Relaxed structures: Mg3Y3IrAgCu

One point defect at a time was put into Mg3Y3IrAgCu: Mg vacancy; Cu-on-Mg antisite. The perfect cell has 27 atoms. Its lattice was held, and the atoms relaxed.

Mg3Y3IrAgCu (P3), relaxed in r2SCAN:
{"group": "P3", "cell": {"a": 7.528, "c": 4.006}, "sites": [["Ag", "1c", "2/3", "1/3", 0.5001], ["Cu", "1b", "1/3", "2/3", 0.0002], ["Ir", "1a", 0, 0, 0.5001], ["Mg", "3d", 0.0913, 0.6678, 0.5], ["Y", "3d", 0.3069, 0.0654, 0.9999]]}

Mg3Y3IrAgCu (P3), relaxed in PBEsol:
{"group": "P3", "cell": {"a": 7.464, "c": 3.96}, "sites": [["Ag", "1c", "2/3", "1/3", 0.4999], ["Cu", "1b", "1/3", "2/3", 0.0004], ["Ir", "1a", 0, 0, 0.5], ["Mg", "3d", 0.0888, 0.6665, 0.5], ["Y", "3d", 0.3072, 0.0647, 0.9999]]}

A neutral Mg vacancy in Mg3Y3IrAgCu (P3), 27-atom cell, relaxed in r2SCAN:
26
Lattice="7.5282 0 4.0064 -3.7641 6.5196 4.0064 -3.7641 -6.5196 4.0064" pbc="T T T"
Ir 0.006 0.038 1.976
Cu -3.735 -2.165 3.984
Cu 3.772 -2.156 4.01
Y -0.655 -1.976 3.992
Y 2.055 0.447 3.994
Y -1.391 1.602 4.006
Cu 0.042 4.324 4.018
Ag 0 -4.344 5.992
Mg 4.688 -3.752 5.993
Mg -2.832 -3.743 5.982
Mg 1.943 -2.163 5.967
Mg -2.813 -0.636 6.018
Mg 4.704 -0.584 5.998
Ir 0.028 0 6.03
Ag -3.762 2.154 5.977
Mg -1.82 4.349 6.04
Mg 0.893 5.927 6.012
Ag 3.692 2.108 6.062
Mg 0.909 2.741 6.051
Y 2.344 -4.883 8.031
Y -5.475 0.36 7.955
Y -1.422 1.568 7.991
Y 3.136 4.536 7.968
Y -0.623 -2.009 8.075
Y 2.054 0.316 8.096
Ir -0.135 0.121 10.031

A neutral Mg vacancy in Mg3Y3IrAgCu (P3), 27-atom cell, relaxed in PBEsol:
26
Lattice="7.4638 0 3.9599 -3.7319 6.4638 3.9599 -3.7319 -6.4638 3.9599" pbc="T T T"
Ir 0.006 0.029 1.956
Cu -3.723 -2.147 3.949
Y -0.662 -1.962 3.946
Cu 3.746 -2.138 3.963
Y 2.044 0.439 3.95
Y -1.377 1.596 3.956
Cu 0.029 4.286 3.964
Ag -0.003 -4.31 5.915
Mg -2.801 -3.72 5.912
Mg 4.66 -3.725 5.93
Mg 1.912 -2.155 5.894
Mg -2.795 -0.61 5.948
Mg 4.659 -0.569 5.933
Ag -3.73 2.139 5.913
Mg 0.885 5.89 5.937
Ir 0.024 0 5.957
Ag 3.679 2.104 5.992
Mg 0.916 2.712 5.977
Mg -1.818 4.304 5.974
Y 2.32 -4.839 7.939
Y -5.424 0.347 7.86
Y -1.405 1.562 7.9
Y 3.11 4.494 7.876
Y -0.613 -1.995 7.981
Y 2.038 0.317 7.998
Ir -0.122 0.112 9.915

A neutral Cu-on-Mg antisite in Mg3Y3IrAgCu (P3), 27-atom cell, relaxed in r2SCAN:
27
Lattice="7.5282 0 4.0064 -3.7641 6.5196 4.0064 -3.7641 -6.5196 4.0064" pbc="T T T"
Ir -0.001 0.002 2
Y -0.675 -1.975 4.009
Y 2.058 0.441 4.003
Y -1.417 1.627 3.979
Cu -0.091 4.326 3.951
Ag -0.015 -4.358 5.972
Mg -2.866 -3.751 5.998
Mg 4.675 -3.748 6.033
Mg 1.943 -2.165 5.963
Cu -5.543 -2.112 6.009
Mg -2.843 -0.623 6.029
Mg 4.696 -0.613 6.011
Ir -0.004 -0.001 6.008
Ag -3.767 2.175 6.022
Ag 3.762 2.167 6.034
Mg 0.92 2.759 5.999
Mg 0.927 5.91 5.987
Mg -1.818 4.352 6.057
Y 2.339 -4.89 8.05
Y -5.472 0.338 7.955
Y -1.396 1.572 8
Cu 0.032 4.345 8.012
Y 3.208 4.517 7.951
Cu 3.658 -2.17 8.071
Y -0.545 -2.019 8.072
Y 2.064 0.346 8.071
Ir -0.065 0.067 10.024

A neutral Cu-on-Mg antisite in Mg3Y3IrAgCu (P3), 27-atom cell, relaxed in PBEsol:
27
Lattice="7.4638 0 3.9599 -3.7319 6.4638 3.9599 -3.7319 -6.4638 3.9599" pbc="T T T"
Ir -0.001 0.001 1.977
Y -1.403 1.623 3.929
Cu -0.091 4.289 3.905
Y -0.677 -1.96 3.963
Y 2.049 0.434 3.956
Ag -0.013 -4.321 5.898
Mg -2.831 -3.726 5.925
Mg 1.914 -2.155 5.891
Cu -5.537 -2.098 5.94
Mg 4.652 -0.591 5.945
Ir -0.002 0.001 5.935
Mg 0.927 2.729 5.928
Mg 0.92 5.873 5.916
Mg 4.647 -3.724 5.967
Mg -2.823 -0.599 5.958
Ag -3.734 2.155 5.957
Ag 3.741 2.159 5.962
Mg -1.815 4.306 5.988
Y -5.419 0.33 7.866
Y -1.378 1.564 7.909
Cu 0.035 4.307 7.92
Y 3.174 4.473 7.865
Y 2.318 -4.843 7.957
Cu 3.623 -2.151 7.979
Y -0.545 -2.005 7.973
Y 2.051 0.344 7.975
Ir -0.05 0.051 9.909
